Relaxed structures: Pt2ZnSi2

The amount of Ge in Pt2ZnSi2 was varied, by putting it in place of one Si atom in cells of 30, 20 and 10 atoms. In each cell the atoms and the lattice relaxed.

Pt2ZnSi2 (C2/m), relaxed in AM05 (VASP):
{"group": "C2/m", "cell": {"a": 5.424, "b": 6.819, "c": 4.507, "beta": 108.48}, "sites": [["Pt", "4g", 0, 0.2048, 0], ["Si", "4i", 0.1116, 0.5, 0.7733], ["Zn", "2c", 0, 0, 0.5]]}

Ge substituting for Si in Pt2ZnSi2 (C2/m), 8.33% Ge, relaxed in r2SCAN (our DFT code):
30
Lattice="-1.4467 6.8528 4.2788 -1.4489 -6.8501 4.2738 6.7963 -3.4231 4.3607" pbc="T T T"
Si -0.488 -3.418 3.295
Si -0.487 3.421 3.306
Si 2.275 0.002 3.452
Pt 1.306 -4.803 4.261
Pt 1.299 -2.019 4.309
Pt 1.302 2.023 4.311
Pt 4.052 -1.409 4.363
Si 3.079 -3.434 5.3
Si 0.332 0.002 5.258
Ge 0.356 -6.85 5.355
Zn 0.584 -3.441 6.43
Zn 5.953 -3.415 6.425
Zn -2.147 0 6.414
Zn 0.577 3.446 6.428
Zn 3.385 -6.86 6.513
Zn 3.353 0.009 6.5
Si 0.806 0.003 7.609
Si 3.549 3.425 7.648
Si 3.542 -3.418 7.657
Pt -0.139 -2.044 8.542
Pt 5.332 -8.857 8.597
Pt 2.611 -5.441 8.634
Pt 5.352 -4.822 8.614
Pt 5.349 -2.02 8.62
Pt 2.596 -1.395 8.614
Pt 2.589 1.405 8.62
Pt 5.331 2.013 8.603
Si 4.415 -6.845 9.587
Si 1.638 -3.413 9.571
Si 4.4 0.001 9.582

Ge substituting for Si in Pt2ZnSi2 (C2/m), 8.33% Ge, relaxed in PBEsol (our DFT code):
30
Lattice="-1.456 6.8394 4.2796 -1.459 -6.8368 4.2745 6.7242 -3.416 4.3217" pbc="T T T"
Si -0.508 -3.41 3.284
Si -0.508 3.413 3.297
Si 2.233 0.002 3.436
Pt 1.275 -4.794 4.246
Pt 1.269 -2.016 4.297
Pt 4.002 -1.406 4.346
Pt 1.271 2.02 4.299
Ge 0.34 -6.836 5.348
Si 3.036 -3.427 5.285
Si 0.313 0.002 5.252
Zn 0.544 -3.437 6.415
Zn 5.86 -3.406 6.372
Zn -2.167 -0.002 6.409
Zn 0.539 3.443 6.413
Zn 3.347 -6.848 6.503
Zn 3.306 0.01 6.485
Si 3.462 -3.411 7.63
Si 0.752 0.003 7.593
Si 3.471 3.418 7.62
Pt -0.181 -2.04 8.527
Pt 5.254 -8.841 8.551
Pt 2.549 -5.43 8.617
Pt 5.271 -4.811 8.569
Pt 5.267 -2.017 8.576
Pt 2.534 -1.391 8.595
Pt 2.528 1.402 8.602
Pt 5.252 2.011 8.56
Si 4.335 0.001 9.546
Si 4.352 -6.831 9.552
Si 1.586 -3.406 9.555

Ge substituting for Si in Pt2ZnSi2 (C2/m), 8.33% Ge, relaxed in HISS (our DFT code):
30
Lattice="-1.461 6.8145 4.2855 -1.4633 -6.8151 4.2857 6.7035 -3.4064 4.3173" pbc="T T T"
Si -0.511 -3.4 3.292
Si -0.51 3.402 3.301
Si 2.219 -0.001 3.436
Pt 1.263 -4.789 4.256
Pt 1.259 -2.001 4.302
Pt 3.984 -1.413 4.345
Pt 1.262 2.001 4.302
Si 3.021 -3.419 5.287
Si 0.307 0 5.257
Ge 0.327 -6.813 5.354
Zn 0.538 -3.419 6.429
Zn 5.84 -3.394 6.37
Zn -2.187 0 6.413
Zn 0.527 3.422 6.422
Zn 3.329 -6.832 6.511
Zn 3.296 0.004 6.493
Si 3.442 -3.404 7.636
Si 0.735 0 7.605
Si 3.448 3.402 7.625
Pt -0.195 -2.025 8.546
Pt 5.226 -8.803 8.555
Pt 2.528 -5.406 8.628
Pt 5.246 -4.809 8.573
Pt 5.244 -2.002 8.577
Pt 2.516 -1.401 8.605
Pt 2.508 1.403 8.609
Pt 5.226 1.99 8.558
Si 4.327 -6.811 9.557
Si 1.567 -3.397 9.567
Si 4.313 -0.001 9.551

Ge substituting for Si in Pt2ZnSi2 (C2/m), 8.33% Ge, relaxed in HSE06 (our DFT code):
30
Lattice="-1.486 6.8352 4.3027 -1.4861 -6.8374 4.3062 6.7276 -3.4192 4.3072" pbc="T T T"
Si -0.527 -3.411 3.305
Si -0.528 3.411 3.314
Si 2.219 -0.002 3.444
Pt 1.256 -4.802 4.263
Pt 1.25 -2.011 4.311
Pt 3.992 -1.417 4.347
Pt 1.253 2.009 4.311
Si 3.021 -3.431 5.293
Si 0.29 0 5.271
Ge 0.314 -6.836 5.369
Zn 0.514 -3.435 6.445
Zn 5.861 -3.408 6.374
Zn -2.217 -0.001 6.444
Zn 0.509 3.434 6.439
Zn 3.322 -6.855 6.52
Zn 3.289 0.003 6.501
Si 3.435 -3.417 7.65
Si 0.711 -0.003 7.627
Si 3.439 3.41 7.637
Pt 5.226 -8.835 8.563
Pt 2.513 -5.428 8.647
Pt 5.246 -4.824 8.582
Pt -0.226 -2.038 8.57
Pt 5.243 -2.014 8.585
Pt 2.5 -1.405 8.624
Pt 2.491 1.403 8.627
Pt 5.224 1.996 8.566
Si 4.319 -6.836 9.572
Si 1.544 -3.41 9.59
Si 4.303 -0.004 9.564

Ge substituting for Si in Pt2ZnSi2 (C2/m), 12.5% Ge, relaxed in r2SCAN (our DFT code):
20
Lattice="0 6.8552 0 -4.1996 3.4276 4.2468 6.812 -3.4276 4.3705" pbc="T T T"
Si -0.936 3.428 0.948
Zn 2 3.428 2.138
Zn -0.826 6.855 2.06
Si -0.483 3.428 3.304
Si 5.014 3.428 3.358
Si 2.274 0 3.47
Pt -1.44 5.466 4.232
Pt -1.44 8.245 4.232
Pt 1.302 2.033 4.319
Pt 1.302 4.822 4.319
Pt 4.064 -1.408 4.354
Pt 4.064 1.408 4.354
Ge -2.394 3.428 5.342
Si 3.1 3.428 5.292
Si 0.322 6.855 5.259
Zn 3.428 0 6.521
Zn 0.633 3.428 6.487
Si 3.562 3.428 7.639
Pt 2.595 1.413 8.58
Pt 2.595 5.443 8.58

Ge substituting for Si in Pt2ZnSi2 (C2/m), 12.5% Ge, relaxed in PBEsol (our DFT code):
20
Lattice="0 6.8428 0 -4.1922 3.4214 4.2607 6.7393 -3.4214 4.3247" pbc="T T T"
Si -0.921 3.421 0.956
Zn -0.851 6.843 2.047
Zn 1.969 3.421 2.119
Si -0.508 3.421 3.3
Si 4.949 3.421 3.319
Si 2.23 0 3.452
Pt -1.456 5.455 4.225
Pt -1.456 8.23 4.225
Pt 4.013 -1.406 4.327
Pt 4.013 1.406 4.327
Pt 1.268 2.03 4.304
Pt 1.268 4.813 4.304
Si 0.297 6.843 5.246
Ge -2.392 3.421 5.349
Si 3.058 3.421 5.266
Zn 3.38 0 6.496
Zn 0.61 3.421 6.482
Si 3.481 3.421 7.6
Pt 2.532 1.409 8.548
Pt 2.532 5.434 8.548

Ge substituting for Si in Pt2ZnSi2 (C2/m), 12.5% Ge, relaxed in HISS (our DFT code):
20
Lattice="0 6.819 0 -4.1937 3.4095 4.2742 6.7218 -3.4095 4.3187" pbc="T T T"
Si -0.922 3.409 0.959
Zn 1.963 3.409 2.117
Zn -0.85 6.819 2.053
Si -0.516 3.409 3.31
Si 4.933 3.409 3.318
Si 2.218 0 3.446
Pt -1.46 5.429 4.238
Pt -1.46 8.209 4.238
Pt 3.997 -1.408 4.325
Pt 3.997 1.408 4.325
Pt 1.261 2.015 4.307
Pt 1.261 4.804 4.307
Si 3.047 3.41 5.266
Si 0.294 6.819 5.25
Ge -2.399 3.409 5.353
Zn 3.356 0 6.498
Zn 0.603 3.409 6.493
Si 3.463 3.409 7.607
Pt 2.511 1.413 8.556
Pt 2.511 5.406 8.556

Ge substituting for Si in Pt2ZnSi2 (C2/m), 12.5% Ge, relaxed in HSE06 (our DFT code):
20
Lattice="0 6.8406 0 -4.2337 3.4203 4.3017 6.7471 -3.4203 4.3079" pbc="T T T"
Si -0.93 3.42 0.961
Zn 1.972 3.42 2.118
Zn -0.856 6.841 2.064
Si -0.53 3.42 3.321
Si 4.951 3.42 3.311
Si 2.218 0 3.457
Pt 4.007 -1.411 4.324
Pt 4.007 1.411 4.324
Pt 1.253 2.024 4.316
Pt 1.253 4.817 4.316
Pt -1.483 5.449 4.253
Pt -1.483 8.232 4.253
Si 3.046 3.42 5.27
Si 0.277 6.841 5.264
Ge -2.431 3.42 5.377
Zn 3.353 0 6.506
Zn 0.577 3.42 6.508
Si 3.457 3.42 7.618
Pt 2.496 1.416 8.571
Pt 2.496 5.425 8.571

Ge substituting for Si in Pt2ZnSi2 (C2/m), 25% Ge, relaxed in r2SCAN (our DFT code):
10
Lattice="-5.5343 0 -0.0696 1.3189 -3.4374 4.3195 1.3189 3.4374 4.3195" pbc="T T T"
Ge -3.717 0 1.017
Zn -0.777 0 2.105
Si -3.25 0 3.395
Pt 1.299 -2.033 4.295
Pt -1.434 -1.394 4.252
Pt -1.434 1.394 4.252
Pt 1.299 2.033 4.295
Si 0.353 0 5.256
Zn -2.121 0 6.435
Si 0.835 0 7.614

Ge substituting for Si in Pt2ZnSi2 (C2/m), 25% Ge, relaxed in PBEsol (our DFT code):
10
Lattice="-5.4957 0 -0.0432 1.2893 -3.4303 4.3045 1.2893 3.4303 4.3045" pbc="T T T"
Ge -3.685 0 1.035
Zn -0.784 0 2.102
Si -3.254 0 3.403
Pt -1.445 -1.391 4.249
Pt -1.445 1.391 4.249
Pt 1.27 -2.03 4.281
Pt 1.27 2.03 4.281
Si 0.333 0 5.247
Zn -2.134 0 6.434
Si 0.783 0 7.592

Ge substituting for Si in Pt2ZnSi2 (C2/m), 25% Ge, relaxed in AM05 (VASP):
10
Lattice="-5.4803 0 -0.0378 1.2814 -3.427 4.3003 1.2814 3.427 4.3003" pbc="T T T"
Ge -3.673 0 1.037
Zn -0.788 0 2.101
Si -3.252 0 3.404
Pt -1.445 -1.39 4.248
Pt -1.445 1.39 4.248
Pt 1.263 -2.028 4.278
Pt 1.263 2.028 4.278
Si 0.329 0 5.241
Zn -2.132 0 6.432
Si 0.772 0 7.588

Ge substituting for Si in Pt2ZnSi2 (C2/m), 25% Ge, relaxed in HISS (our DFT code):
10
Lattice="-5.4845 0 -0.0311 1.2771 -3.4197 4.3079 1.2771 3.4197 4.3079" pbc="T T T"
Ge -3.682 0 1.039
Zn -0.782 0 2.11
Si -3.257 0 3.41
Pt 1.259 -2.014 4.284
Pt -1.453 -1.394 4.26
Pt -1.453 1.394 4.26
Pt 1.259 2.014 4.284
Si 0.324 0 5.253
Zn -2.145 0 6.448
Si 0.763 0 7.606

Ge substituting for Si in Pt2ZnSi2 (C2/m), 25% Ge, relaxed in HSE06 (our DFT code):
10
Lattice="-5.5186 0 -0.014 1.2718 -3.4301 4.3187 1.2718 3.4301 4.3187" pbc="T T T"
Ge -3.707 0 1.054
Zn -0.792 0 2.12
Si -3.288 0 3.438
Pt 1.251 -2.023 4.294
Pt -1.475 -1.396 4.278
Pt -1.475 1.396 4.278
Pt 1.251 2.023 4.294
Si 0.31 0 5.267
Zn -2.177 0 6.478
Si 0.743 0 7.63

Ge substituting for Si in Pt2ZnSi2 (C2/m), 25% Ge, relaxed in LDA (SIESTA):
10
Lattice="-5.4788 0 -0.0434 1.2859 -3.4151 4.2702 1.2859 3.4151 4.2702" pbc="T T T"
Ge -3.679 0 1.04
Zn -0.801 0 2.076
Si -3.242 0 3.376
Pt 1.266 -2.024 4.245
Pt -1.439 -1.385 4.213
Pt -1.439 1.385 4.213
Pt 1.266 2.024 4.245
Si 0.33 0 5.207
Zn -2.104 0 6.394
Si 0.786 0 7.521
